Relaxed structures: InGa3AlSb5

A uniaxial stress strained InGa3AlSb5 along [1-100]. Positive strain is tensile. Indices refer to the conventional cell of the ordered crystal (R3m). The atoms and the rest of the lattice relaxed, so that the only stress is the imposed one.

InGa3AlSb5 (started in Cm), relaxed in LDA (SIESTA):
{"group": "R3m", "cell": {"a": 4.362, "c": 53.417}, "sites": [["Al", "3a", 0, 0, 0.7978], ["Ga", "3a", 0, 0, 0.0005], ["Ga", "3a", 0, 0, 0.3991], ["Ga", "3a", 0, 0, 0.602], ["In", "3a", 0, 0, 0.2007], ["Sb", "3a", 0, 0, 0.0499], ["Sb", "3a", 0, 0, 0.2529], ["Sb", "3a", 0, 0, 0.4485], ["Sb", "3a", 0, 0, 0.6513], ["Sb", "3a", 0, 0, 0.8472]]}

InGa3AlSb5 (Cm), -1.5% uniaxial strain along [1-100], relaxed in r2SCAN (VASP):
{"group": "Cm", "cell": {"a": 7.512, "b": 4.425, "c": 18.201, "beta": 97.57}, "sites": [["Al", "2a", 0.2015, 0, 0.6065], ["Ga", "2a", 0.0996, 0.5, 0.8026], ["Ga", "2a", 0.3972, 0, 0.1932], ["Ga", "2a", 0.4988, 0.5, 0.9979], ["In", "2a", 0.2983, 0.5, 0.3978], ["Sb", "2a", 0.0526, 0.5, 0.6551], ["Sb", "2a", 0.1541, 0, 0.459], ["Sb", "2a", 0.248, 0.5, 0.2413], ["Sb", "2a", 0.3495, 0, 0.0459], ["Sb", "2a", 0.4504, 0.5, 0.8507]]}

InGa3AlSb5 (Cm), -1.5% uniaxial strain along [1-100], relaxed in PBEsol (VASP):
{"group": "Cm", "cell": {"a": 7.489, "b": 4.413, "c": 18.125, "beta": 97.56}, "sites": [["Al", "2a", 0.2014, 0, 0.6065], ["Ga", "2a", 0.1005, 0.5, 0.8029], ["Ga", "2a", 0.3969, 0, 0.1934], ["Ga", "2a", 0.4986, 0.5, 0.9981], ["In", "2a", 0.2978, 0.5, 0.3974], ["Sb", "2a", 0.0527, 0.5, 0.6552], ["Sb", "2a", 0.1538, 0, 0.4585], ["Sb", "2a", 0.2476, 0.5, 0.2412], ["Sb", "2a", 0.3494, 0, 0.046], ["Sb", "2a", 0.4513, 0.5, 0.8508]]}

InGa3AlSb5 (Cm), -1.5% uniaxial strain along [1-100], relaxed in LDA (SIESTA):
{"group": "Cm", "cell": {"a": 7.44, "b": 4.385, "c": 18.01, "beta": 97.56}, "sites": [["Al", "2a", 0.2012, 0, 0.6064], ["Ga", "2a", 0.1001, 0.5, 0.8025], ["Ga", "2a", 0.3972, 0, 0.1937], ["Ga", "2a", 0.4987, 0.5, 0.9981], ["In", "2a", 0.2979, 0.5, 0.3976], ["Sb", "2a", 0.0524, 0.5, 0.6547], ["Sb", "2a", 0.1538, 0, 0.4587], ["Sb", "2a", 0.2481, 0.5, 0.2415], ["Sb", "2a", 0.3496, 0, 0.0461], ["Sb", "2a", 0.451, 0.5, 0.8506]]}

InGa3AlSb5 (Cm), +1.5% uniaxial strain along [1-100], relaxed in r2SCAN (VASP):
{"group": "Cm", "cell": {"a": 7.741, "b": 4.386, "c": 18.15, "beta": 98.48}, "sites": [["Al", "2a", 0.2968, 0.5, 0.3932], ["Ga", "2a", 0.0004, 0, 0.0016], ["Ga", "2a", 0.1016, 0.5, 0.8062], ["Ga", "2a", 0.3989, 0, 0.1971], ["In", "2a", 0.1989, 0, 0.6015], ["Sb", "2a", 0.0509, 0, 0.1498], ["Sb", "2a", 0.1524, 0.5, 0.9544], ["Sb", "2a", 0.2536, 0, 0.7589], ["Sb", "2a", 0.3474, 0.5, 0.5417], ["Sb", "2a", 0.449, 0, 0.3456]]}

InGa3AlSb5 (Cm), +1.5% uniaxial strain along [1-100], relaxed in PBEsol (VASP):
{"group": "Cm", "cell": {"a": 7.717, "b": 4.369, "c": 18.068, "beta": 98.51}, "sites": [["Al", "2a", 0.2969, 0.5, 0.3931], ["Ga", "2a", 0.1014, 0.5, 0.8061], ["Ga", "2a", 0.3984, 0, 0.1966], ["Ga", "2a", 0.4998, 0.5, 0.0014], ["In", "2a", 0.1994, 0, 0.6019], ["Sb", "2a", 0.0508, 0, 0.1497], ["Sb", "2a", 0.1521, 0.5, 0.9544], ["Sb", "2a", 0.2538, 0, 0.7592], ["Sb", "2a", 0.3483, 0.5, 0.542], ["Sb", "2a", 0.4493, 0, 0.3454]]}

InGa3AlSb5 (Cm), +1.5% uniaxial strain along [1-100], relaxed in LDA (SIESTA):
{"group": "Cm", "cell": {"a": 7.667, "b": 4.342, "c": 17.954, "beta": 98.49}, "sites": [["Al", "2a", 0.2969, 0.5, 0.3933], ["Ga", "2a", 0.1015, 0.5, 0.8058], ["Ga", "2a", 0.3984, 0, 0.1971], ["Ga", "2a", 0.4999, 0.5, 0.0014], ["In", "2a", 0.1993, 0, 0.6017], ["Sb", "2a", 0.0507, 0, 0.1499], ["Sb", "2a", 0.1522, 0.5, 0.9542], ["Sb", "2a", 0.2539, 0, 0.7588], ["Sb", "2a", 0.3481, 0.5, 0.542], ["Sb", "2a", 0.4493, 0, 0.3459]]}

InGa3AlSb5 (Cm), +3% uniaxial strain along [1-100], relaxed in r2SCAN (VASP):
{"group": "Cm", "cell": {"a": 7.855, "b": 4.37, "c": 18.119, "beta": 98.89}, "sites": [["Al", "2a", 0.2959, 0.5, 0.3931], ["Ga", "2a", 0.0004, 0, 0.0014], ["Ga", "2a", 0.1016, 0.5, 0.8059], ["Ga", "2a", 0.3983, 0, 0.197], ["In", "2a", 0.1972, 0, 0.6011], ["Sb", "2a", 0.0514, 0, 0.15], ["Sb", "2a", 0.1534, 0.5, 0.9545], ["Sb", "2a", 0.2545, 0, 0.759], ["Sb", "2a", 0.3477, 0.5, 0.542], ["Sb", "2a", 0.4495, 0, 0.3459]]}

InGa3AlSb5 (Cm), +3% uniaxial strain along [1-100], relaxed in PBEsol (VASP):
{"group": "Cm", "cell": {"a": 7.831, "b": 4.351, "c": 18.022, "beta": 98.95}, "sites": [["Al", "2a", 0.2957, 0.5, 0.3926], ["Ga", "2a", 0.1011, 0.5, 0.8061], ["Ga", "2a", 0.3975, 0, 0.1959], ["Ga", "2a", 0.4992, 0.5, 0.001], ["In", "2a", 0.198, 0, 0.6021], ["Sb", "2a", 0.0515, 0, 0.1499], ["Sb", "2a", 0.1531, 0.5, 0.955], ["Sb", "2a", 0.2551, 0, 0.7598], ["Sb", "2a", 0.3493, 0.5, 0.5422], ["Sb", "2a", 0.4496, 0, 0.3454]]}

InGa3AlSb5 (Cm), +3% uniaxial strain along [1-100], relaxed in LDA (SIESTA):
{"group": "Cm", "cell": {"a": 7.78, "b": 4.325, "c": 17.915, "beta": 98.92}, "sites": [["Al", "2a", 0.296, 0.5, 0.393], ["Ga", "2a", 0.1012, 0.5, 0.8055], ["Ga", "2a", 0.3976, 0, 0.1967], ["Ga", "2a", 0.4993, 0.5, 0.0011], ["In", "2a", 0.1979, 0, 0.6015], ["Sb", "2a", 0.0513, 0, 0.1501], ["Sb", "2a", 0.153, 0.5, 0.9545], ["Sb", "2a", 0.255, 0, 0.7591], ["Sb", "2a", 0.3488, 0.5, 0.5422], ["Sb", "2a", 0.4499, 0, 0.3462]]}

InGa3AlSb5 (Cm), +3% uniaxial strain along [1-100], other dimensions held, relaxed in r2SCAN (VASP):
{"group": "Cm", "cell": {"a": 7.855, "b": 4.407, "c": 18.183, "beta": 98.23}, "sites": [["Al", "2a", 0.2959, 0.5, 0.3932], ["Ga", "2a", 0.0004, 0, 0.0015], ["Ga", "2a", 0.102, 0.5, 0.8059], ["Ga", "2a", 0.3982, 0, 0.1971], ["In", "2a", 0.1974, 0, 0.601], ["Sb", "2a", 0.0511, 0, 0.1499], ["Sb", "2a", 0.1532, 0.5, 0.9544], ["Sb", "2a", 0.2548, 0, 0.7589], ["Sb", "2a", 0.3479, 0.5, 0.542], ["Sb", "2a", 0.4492, 0, 0.346]]}

InGa3AlSb5 (Cm), +3% uniaxial strain along [1-100], other dimensions held, relaxed in PBEsol (VASP):
{"group": "Cm", "cell": {"a": 7.831, "b": 4.389, "c": 18.116, "beta": 98.29}, "sites": [["Al", "2a", 0.2957, 0.5, 0.3929], ["Ga", "2a", 0.1014, 0.5, 0.806], ["Ga", "2a", 0.3977, 0, 0.1962], ["Ga", "2a", 0.4994, 0.5, 0.0012], ["In", "2a", 0.1981, 0, 0.6018], ["Sb", "2a", 0.0512, 0, 0.1498], ["Sb", "2a", 0.1529, 0.5, 0.9547], ["Sb", "2a", 0.2551, 0, 0.7595], ["Sb", "2a", 0.3492, 0.5, 0.5423], ["Sb", "2a", 0.4493, 0, 0.3455]]}

InGa3AlSb5 (Cm), +3% uniaxial strain along [1-100], other dimensions held, relaxed in LDA (SIESTA):
{"group": "Cm", "cell": {"a": 7.78, "b": 4.361, "c": 18.006, "beta": 98.37}, "sites": [["Al", "2a", 0.2959, 0.5, 0.3932], ["Ga", "2a", 0.1016, 0.5, 0.8055], ["Ga", "2a", 0.3978, 0, 0.197], ["Ga", "2a", 0.4995, 0.5, 0.0013], ["In", "2a", 0.1981, 0, 0.6013], ["Sb", "2a", 0.0511, 0, 0.15], ["Sb", "2a", 0.1528, 0.5, 0.9543], ["Sb", "2a", 0.255, 0, 0.7588], ["Sb", "2a", 0.3487, 0.5, 0.5423], ["Sb", "2a", 0.4495, 0, 0.3462]]}
